Relaxed structures: Ni2MnSn

In Ni2MnSn, every Mn atom was replaced by Mg, V, Cu or W. Each began in the structure of Ni2MnSn, and the atoms and the lattice relaxed within its symmetry.

Ni2WSn (Fm-3m), held on the lattice of Ni2MnSn, spin-polarized, relaxed in PBEsol (Quantum ESPRESSO):
{"group": "Fm-3m", "cell": {"a": 5.963}, "sites": [["Ni", "8c", 0.25, 0.25, 0.25], ["Sn", "4b", 0, 0, 0.5], ["W", "4a", 0, 0, 0]]}
